MgRe4O8 (R-3m)

This crystal was derived from MgMn4O8 (R-3m) by replacing Mn by Re.

Method
Structure relaxed by PBEsol in the program Quantum ESPRESSO. Relaxed separately: the machine-learned potential SevenNet-l3i5.

Computing times, on virtual CPUs of a shared server
Method | k-points | One run
PBEsol (Quantum ESPRESSO) | 7×7×7 | 2.9 min on 8 CPUs
MS2 (VASP) | 7×7×7 | not given
SevenNet-l3i5 | n/a | 1.3 s on 1 CPU
One run is the wall time to compute the 13-atom cell from scratch, at fixed geometry with those k-points, plus any analysis of its bands, orbitals and charges, which differs between methods.

A machine-learned potential finds that this structure, once disturbed, distorts and gains at least 79 meV per atom. The density of states is a broadened average over interpolated bands, and can be 20% or more from the value at the Fermi level itself.

Structure
The crystal is trigonal (R-3m). Its primitive cell in POSCAR format:
MgRe4O8
1.0
2.7105 1.5649 5.6428
-2.7105 1.5649 5.6428
0 -3.1298 5.6428
O Mg Re
8 1 4
Direct
0.2575 0.7496 0.7496
0.2504 0.2504 0.7425
0.7425 0.2504 0.2504
0.2504 0.7425 0.2504
0.2548 0.2548 0.2548
0.7452 0.7452 0.7452
0.7496 0.2575 0.7496
0.7496 0.7496 0.2575
0.5 0.5 0.5
0 0.5 0.5
0.5 0 0.5
0.5 0.5 0
0 0 0

Properties
Method | Formation energy (eV/atom) | Volume per atom (Å³) | Bulk modulus (GPa) | Density of states within 0.4 eV of E_F (states/eV per atom)
PBEsol | −1.438 | 11.05 | n/a | 0.23
SevenNet-l3i5 | n/a | 10.85 | 160 | n/a

It has no band gap in PBEsol, and the states at the Fermi level are mainly Re d and O p.

Stability
At 0 K, SevenNet-l3i5 finds it unstable, with imaginary vibration at the zone centre (down to 148i cm⁻¹).